Relaxed structures: CdIn2O4

Biaxial strain was applied to CdIn2O4 in the (001) plane. Positive strain is tensile. The atoms and the rest of the lattice relaxed, so that the only stress is the imposed one.

CdIn2O4 (Imma), -0.75% biaxial strain in the (001) plane, relaxed in PBEsol (VASP):
{"group": "Imma", "cell": {"a": 6.329, "b": 6.527, "c": 9.329}, "sites": [["Cd", "4d", 0.25, 0.25, 0.75], ["In", "4b", 0, 0, 0.5], ["In", "4e", 0, 0.25, 0.1349], ["O", "8h", 0, 0.0029, 0.7314], ["O", "8i", 0.2344, 0.25, 0.5001]]}

CdIn2O4 (Imma), +0.75% biaxial strain in the (001) plane, relaxed in PBEsol (VASP):
{"group": "Imma", "cell": {"a": 6.424, "b": 6.625, "c": 9.141}, "sites": [["Cd", "4c", 0.25, 0.25, 0.25], ["In", "4b", 0, 0, 0.5], ["In", "4e", 0, 0.25, 0.8653], ["O", "8h", 0, 0.0065, 0.2647], ["O", "8i", 0.2305, 0.25, 0.5033]]}

CdIn2O4 (Imma), +1.5% biaxial strain in the (001) plane, relaxed in PBEsol (VASP):
{"group": "Imma", "cell": {"a": 6.472, "b": 6.675, "c": 9.043}, "sites": [["Cd", "4c", 0.25, 0.25, 0.25], ["In", "4b", 0, 0, 0.5], ["In", "4e", 0, 0.25, 0.8654], ["O", "8h", 0, 0.0083, 0.2626], ["O", "8i", 0.2286, 0.25, 0.5051]]}

CdIn2O4 (Imma), +1.5% biaxial strain in the (001) plane, other dimensions held, relaxed in PBEsol (VASP):
{"group": "Imma", "cell": {"a": 6.472, "b": 6.675, "c": 9.236}, "sites": [["Cd", "4c", 0.25, 0.25, 0.25], ["In", "4b", 0, 0, 0.5], ["In", "4e", 0, 0.25, 0.8648], ["O", "8h", 0, 0.0063, 0.2655], ["O", "8i", 0.2306, 0.25, 0.5033]]}
